Relaxed structures: Ca5Mg

One point defect at a time was put into Ca5Mg: Mg vacancy; Ca vacancy (site 3 of 3); O interstitial. The perfect cell has 24 atoms. Its lattice was held, and the atoms relaxed.

Ca5Mg (P4/mmm), relaxed in r2SCAN (our DFT code):
{"group": "P4/mmm", "cell": {"a": 4.013, "c": 14.659}, "sites": [["Ca", "1a", 0, 0, 0], ["Ca", "2g", 0, 0, 0.3663], ["Ca", "2h", 0.5, 0.5, 0.1826], ["Mg", "1d", 0.5, 0.5, 0.5]]}

Ca5Mg (P4/mmm), relaxed in PBEsol (our DFT code):
{"group": "P4/mmm", "cell": {"a": 3.936, "c": 14.469}, "sites": [["Ca", "1a", 0, 0, 0], ["Ca", "2g", 0, 0, 0.3652], ["Ca", "2h", 0.5, 0.5, 0.182], ["Mg", "1d", 0.5, 0.5, 0.5]]}

Ca5Mg (P4/mmm), relaxed in r2SCAN+D3(BJ)-ATM (our DFT code):
{"group": "P4/mmm", "cell": {"a": 3.989, "c": 14.544}, "sites": [["Ca", "1a", 0, 0, 0], ["Ca", "2g", 0, 0, 0.366], ["Ca", "2h", 0.5, 0.5, 0.1825], ["Mg", "1d", 0.5, 0.5, 0.5]]}

Ca5Mg (P4/mmm), relaxed in LDA (CP2K):
{"group": "P4/mmm", "cell": {"a": 3.937, "c": 14.279}, "sites": [["Ca", "1a", 0, 0, 0], ["Ca", "2g", 0, 0, 0.3655], ["Ca", "2h", 0.5, 0.5, 0.1824], ["Mg", "1d", 0.5, 0.5, 0.5]]}

A neutral Mg vacancy in Ca5Mg (P4/mmm), 24-atom cell, relaxed in r2SCAN (our DFT code):
{"group": "I4/mmm", "cell": {"a": 8.026, "c": 29.318}, "sites": [["Ca", "4e", 0, 0, 0.1581], ["Ca", "4e", 0, 0, 0.339], ["Ca", "8f", 0.25, 0.25, 0.25], ["Ca", "8g", 0, 0.5, 0.1578], ["Ca", "16m", 0.247, 0.247, 0.4338], ["Mg", "2a", 0, 0, 0], ["Mg", "4c", 0, 0.5, 0]]}

A neutral Mg vacancy in Ca5Mg (P4/mmm), 24-atom cell, relaxed in PBEsol (our DFT code):
{"group": "I4/mmm", "cell": {"a": 7.872, "c": 28.937}, "sites": [["Ca", "4e", 0, 0, 0.1581], ["Ca", "4e", 0, 0, 0.339], ["Ca", "8f", 0.25, 0.25, 0.25], ["Ca", "8g", 0, 0.5, 0.1581], ["Ca", "16m", 0.247, 0.247, 0.4332], ["Mg", "2a", 0, 0, 0], ["Mg", "4c", 0, 0.5, 0]]}

A neutral Mg vacancy in Ca5Mg (P4/mmm), 24-atom cell, relaxed in r2SCAN+D3(BJ)-ATM (our DFT code):
{"group": "I4/mmm", "cell": {"a": 7.979, "c": 29.087}, "sites": [["Ca", "4e", 0, 0, 0.158], ["Ca", "4e", 0, 0, 0.3389], ["Ca", "8f", 0.25, 0.25, 0.25], ["Ca", "8g", 0, 0.5, 0.1578], ["Ca", "16m", 0.2465, 0.2465, 0.4338], ["Mg", "2a", 0, 0, 0], ["Mg", "4c", 0, 0.5, 0]]}

A neutral Mg vacancy in Ca5Mg (P4/mmm), 24-atom cell, relaxed in LDA (CP2K):
{"group": "I4/mmm", "cell": {"a": 7.874, "c": 28.558}, "sites": [["Ca", "4e", 0, 0, 0.1579], ["Ca", "4e", 0, 0, 0.3389], ["Ca", "8f", 0.25, 0.25, 0.25], ["Ca", "8g", 0, 0.5, 0.1581], ["Ca", "16m", 0.2466, 0.2466, 0.4335], ["Mg", "2a", 0, 0, 0], ["Mg", "4c", 0, 0.5, 0]]}

A neutral Ca vacancy (site 3 of 3) in Ca5Mg (P4/mmm), 24-atom cell, relaxed in r2SCAN (our DFT code):
{"group": "I4mm", "cell": {"a": 8.026, "c": 29.318}, "sites": [["Ca", "2a", 0, 0, 0.1581], ["Ca", "2a", 0, 0, 0.6596], ["Ca", "2a", 0, 0, 0.8414], ["Ca", "4b", 0, 0.5, 0.1607], ["Ca", "4b", 0, 0.5, 0.3416], ["Ca", "8c", 0.2478, 0.2478, 0.4316], ["Ca", "8c", 0.2486, 0.2486, 0.2519], ["Ca", "8c", 0.2499, 0.2499, 0.0664], ["Mg", "2a", 0, 0, 0.5016], ["Mg", "2a", 0, 0, 0.9983], ["Mg", "4b", 0, 0.5, 0.4975]]}

A neutral Ca vacancy (site 3 of 3) in Ca5Mg (P4/mmm), 24-atom cell, relaxed in PBEsol (our DFT code):
{"group": "I4mm", "cell": {"a": 7.872, "c": 28.937}, "sites": [["Ca", "2a", 0, 0, 0.1583], ["Ca", "2a", 0, 0, 0.6601], ["Ca", "2a", 0, 0, 0.841], ["Ca", "4b", 0, 0.5, 0.161], ["Ca", "4b", 0, 0.5, 0.3413], ["Ca", "8c", 0.2476, 0.2476, 0.4309], ["Ca", "8c", 0.2482, 0.2482, 0.252], ["Ca", "8c", 0.2499, 0.2499, 0.067], ["Mg", "2a", 0, 0, 0.5015], ["Mg", "2a", 0, 0, 0.9981], ["Mg", "4b", 0, 0.5, 0.4975]]}

A neutral Ca vacancy (site 3 of 3) in Ca5Mg (P4/mmm), 24-atom cell, relaxed in r2SCAN+D3(BJ)-ATM (our DFT code):
{"group": "I4mm", "cell": {"a": 7.979, "c": 29.087}, "sites": [["Ca", "2a", 0, 0, 0.158], ["Ca", "2a", 0, 0, 0.6597], ["Ca", "2a", 0, 0, 0.8414], ["Ca", "4b", 0, 0.5, 0.1607], ["Ca", "4b", 0, 0.5, 0.3415], ["Ca", "8c", 0.2473, 0.2473, 0.4313], ["Ca", "8c", 0.2481, 0.2481, 0.252], ["Ca", "8c", 0.2499, 0.2499, 0.0666], ["Mg", "2a", 0, 0, 0.5018], ["Mg", "2a", 0, 0, 0.9981], ["Mg", "4b", 0, 0.5, 0.4975]]}

A neutral Ca vacancy (site 3 of 3) in Ca5Mg (P4/mmm), 24-atom cell, relaxed in LDA (CP2K):
{"group": "I4mm", "cell": {"a": 7.874, "c": 28.558}, "sites": [["Ca", "2a", 0, 0, 0.158], ["Ca", "2a", 0, 0, 0.6601], ["Ca", "2a", 0, 0, 0.8414], ["Ca", "4b", 0, 0.5, 0.1608], ["Ca", "4b", 0, 0.5, 0.3416], ["Ca", "8c", 0.2472, 0.2472, 0.4309], ["Ca", "8c", 0.2479, 0.2479, 0.2522], ["Ca", "8c", 0.2499, 0.2499, 0.0668], ["Mg", "2a", 0, 0, 0.5016], ["Mg", "2a", 0, 0, 0.9977], ["Mg", "4b", 0, 0.5, 0.4975]]}

A neutral O interstitial in Ca5Mg (P4/mmm), 24-atom cell, relaxed in r2SCAN (our DFT code):
{"group": "Imm2", "cell": {"a": 8.026, "b": 8.026, "c": 29.318}, "sites": [["Ca", "4c", 0.2273, 0.5, 0.9209], ["Ca", "4c", 0.2471, 0, 0.6021], ["Ca", "4c", 0.2477, 0, 0.0977], ["Ca", "4c", 0.2487, 0.5, 0.4162], ["Ca", "4d", 0, 0.2461, 0.1912], ["Ca", "4d", 0, 0.2467, 0.8226], ["Ca", "4d", 0, 0.2469, 0.3265], ["Ca", "4d", 0, 0.2514, 0.5093], ["Ca", "4d", 0, 0.2529, 0.6914], ["Ca", "4d", 0, 0.2725, 0.0043], ["Mg", "4c", 0.2426, 0.5, 0.2572], ["Mg", "4c", 0.2479, 0, 0.2582], ["O", "2b", 0, 0.5, 0.9627]]}

A neutral O interstitial in Ca5Mg (P4/mmm), 24-atom cell, relaxed in PBEsol (our DFT code):
{"group": "Imm2", "cell": {"a": 7.872, "b": 7.872, "c": 28.937}, "sites": [["Ca", "4c", 0.2303, 0.5, 0.9206], ["Ca", "4c", 0.2473, 0, 0.6017], ["Ca", "4c", 0.2479, 0.5, 0.4162], ["Ca", "4c", 0.2481, 0, 0.098], ["Ca", "4d", 0, 0.2467, 0.1907], ["Ca", "4d", 0, 0.247, 0.8233], ["Ca", "4d", 0, 0.2474, 0.3266], ["Ca", "4d", 0, 0.2524, 0.5093], ["Ca", "4d", 0, 0.2525, 0.6909], ["Ca", "4d", 0, 0.2691, 0.0047], ["Mg", "4c", 0.2439, 0.5, 0.2573], ["Mg", "4c", 0.2485, 0, 0.2582], ["O", "2b", 0, 0.5, 0.963]]}

A neutral O interstitial in Ca5Mg (P4/mmm), 24-atom cell, relaxed in r2SCAN+D3(BJ)-ATM (our DFT code):
{"group": "Imm2", "cell": {"a": 7.979, "b": 7.979, "c": 29.087}, "sites": [["Ca", "4c", 0.2285, 0.5, 0.9207], ["Ca", "4c", 0.2471, 0, 0.6021], ["Ca", "4c", 0.2476, 0, 0.0977], ["Ca", "4c", 0.2486, 0.5, 0.4162], ["Ca", "4d", 0, 0.246, 0.1911], ["Ca", "4d", 0, 0.2466, 0.8227], ["Ca", "4d", 0, 0.2469, 0.3266], ["Ca", "4d", 0, 0.2515, 0.5093], ["Ca", "4d", 0, 0.253, 0.6913], ["Ca", "4d", 0, 0.2712, 0.0045], ["Mg", "4c", 0.2425, 0.5, 0.2572], ["Mg", "4c", 0.2478, 0, 0.2583], ["O", "2b", 0, 0.5, 0.9628]]}

A neutral O interstitial in Ca5Mg (P4/mmm), 24-atom cell, relaxed in LDA (CP2K):
{"group": "Imm2", "cell": {"a": 7.874, "b": 7.874, "c": 28.558}, "sites": [["Ca", "4c", 0.2308, 0.5, 0.9203], ["Ca", "4c", 0.2472, 0, 0.6016], ["Ca", "4c", 0.2479, 0, 0.0978], ["Ca", "4c", 0.2486, 0.5, 0.4162], ["Ca", "4d", 0, 0.2469, 0.1907], ["Ca", "4d", 0, 0.247, 0.8233], ["Ca", "4d", 0, 0.2471, 0.3268], ["Ca", "4d", 0, 0.2519, 0.5089], ["Ca", "4d", 0, 0.2524, 0.6911], ["Ca", "4d", 0, 0.2683, 0.0049], ["Mg", "4c", 0.2434, 0.5, 0.2576], ["Mg", "4c", 0.2478, 0, 0.2584], ["O", "2b", 0, 0.5, 0.963]]}
